Relaxed structures: Co4GeSi3

Biaxial strain was applied to Co4GeSi3 in the (10-10) plane. Positive strain is tensile. Indices refer to the conventional cell of the ordered crystal (R3). On the cubic axes of the simpler crystal in which Si and Ge aren't told apart, (10-10) is of the type {211}. The atoms and the rest of the lattice relaxed, so that the only stress is the imposed one.

Co4GeSi3 (R3), +1% biaxial strain in the (10-10) plane, relaxed in PBEsol (VASP):
8
Lattice="0.0002 -2.5943 3.5832 -3.1593 -2.5974 -1.7939 3.1591 -2.5974 -1.7936" pbc="T T T"
Si 0.57 -4.783 -1.446
Co -0.888 -2.991 -1.289
Co 1.577 -2.983 -0.117
Co -0.002 -6.641 -0.008
Ge 0.001 -1.217 0
Si -1.557 -4.778 0.236
Si 0.989 -4.781 1.209
Co -0.69 -2.982 1.398

Co4GeSi3 (R3), +2% biaxial strain in the (10-10) plane, relaxed in PBEsol (VASP):
8
Lattice="0.0008 -2.6172 3.556 -3.1909 -2.6245 -1.784 3.19 -2.6245 -1.7826" pbc="T T T"
Si 0.571 -4.833 -1.439
Co -0.889 -3.026 -1.283
Co 1.589 -3.011 -0.116
Co -0.004 -6.712 -0.017
Ge 0.002 -1.229 -0.001
Si -1.568 -4.821 0.234
Si 1.001 -4.826 1.198
Co -0.702 -3.007 1.381

Co4GeSi3 (R3), +3% biaxial strain in the (10-10) plane, relaxed in PBEsol (VASP):
8
Lattice="0.0017 -2.6394 3.5293 -3.2226 -2.652 -1.7754 3.2209 -2.652 -1.7723" pbc="T T T"
Si 0.572 -4.883 -1.433
Co -0.889 -3.061 -1.28
Co 1.601 -3.038 -0.113
Co -0.006 -6.784 -0.028
Ge 0.002 -1.242 -0.001
Si -1.579 -4.862 0.231
Si 1.014 -4.871 1.187
Co -0.715 -3.03 1.364

Co4GeSi3 (R3), +3% biaxial strain in the (10-10) plane, other dimensions held, relaxed in PBEsol (VASP):
8
Lattice="0 -2.6478 3.6118 -3.2217 -2.6478 -1.8059 3.2217 -2.6478 -1.8059" pbc="T T T"
Si 0.571 -4.877 -1.455
Co -0.882 -3.048 -1.308
Co 1.606 -3.036 -0.095
Co -0.003 -6.793 -0.007
Ge 0 -1.246 0
Si -1.581 -4.867 0.25
Si 1.015 -4.874 1.218
Co -0.726 -3.032 1.398
